Relaxed structures: BaPbOsO6

In BaPbOsO6, a fraction x of the Pb atoms was replaced by Sn. Every composition used one cell of 18 atoms with 2 of these sites, and the atoms and the lattice relaxed.

BaPbOsO6 (C2), relaxed in r2SCAN (VASP):
{"group": "C2", "cell": {"a": 5.688, "b": 9.845, "c": 5.454, "beta": 90.01}, "sites": [["Ba", "2a", 0, 0, 0], ["O", "4c", 0.1304, 0.4716, 0.6968], ["O", "4c", 0.1424, 0.1992, 0.697], ["O", "4c", 0.2279, 0.8292, 0.6974], ["Os", "2b", 0, 0.3333, 0.5], ["Pb", "2b", 0, 0.6668, 0.5]]}

BaPbOsO6 (C2), relaxed in PBEsol (VASP):
{"group": "C2", "cell": {"a": 5.673, "b": 9.826, "c": 5.393, "beta": 90.0}, "sites": [["Ba", "2a", 0, 0, 0], ["O", "4c", 0.1307, 0.472, 0.6996], ["O", "4c", 0.1425, 0.1986, 0.6994], ["O", "4c", 0.2266, 0.8294, 0.6993], ["Os", "2b", 0, 0.3333, 0.5], ["Pb", "2b", 0, 0.6666, 0.5]]}

Ba2SnPbOs2O12 (C2), spin-polarized, relaxed in PBEsol (VASP):
{"group": "C2", "cell": {"a": 12.212, "b": 9.693, "c": 5.472, "beta": 116.2}, "sites": [["Ba", "4c", 0.2484, 0.2504, 0.2362], ["O", "4c", 0.0948, 0.4137, 0.3073], ["O", "4c", 0.0954, 0.0642, 0.2655], ["O", "4c", 0.098, 0.9409, 0.802], ["O", "4c", 0.0988, 0.2549, 0.7197], ["O", "4c", 0.1051, 0.5361, 0.7486], ["O", "4c", 0.1056, 0.7877, 0.2133], ["Os", "2a", 0, 0.9252, 0], ["Os", "2b", 0, 0.4076, 0.5], ["Pb", "2a", 0, 0.586, 0], ["Sn", "2b", 0, 0.0856, 0.5]]}

BaSnOsO6 (C2), relaxed in r2SCAN (VASP):
{"group": "C2", "cell": {"a": 5.404, "b": 9.36, "c": 5.613, "beta": 90.01}, "sites": [["Ba", "2a", 0, 0.9999, 0], ["O", "4c", 0.1061, 0.5099, 0.3018], ["O", "4c", 0.1821, 0.798, 0.3017], ["O", "4c", 0.2121, 0.1921, 0.3015], ["Os", "2b", 0, 0.6666, 0.5], ["Sn", "2b", 0, 0.3333, 0.5]]}

BaSnOsO6 (C2), relaxed in PBEsol (VASP):
{"group": "C2", "cell": {"a": 5.395, "b": 9.345, "c": 5.583, "beta": 90.01}, "sites": [["Ba", "2a", 0, 0.9999, 0], ["O", "4c", 0.1168, 0.5115, 0.3035], ["O", "4c", 0.1745, 0.8025, 0.3033], ["O", "4c", 0.2092, 0.1861, 0.303], ["Os", "2b", 0, 0.6666, 0.5], ["Sn", "2b", 0, 0.3333, 0.5]]}
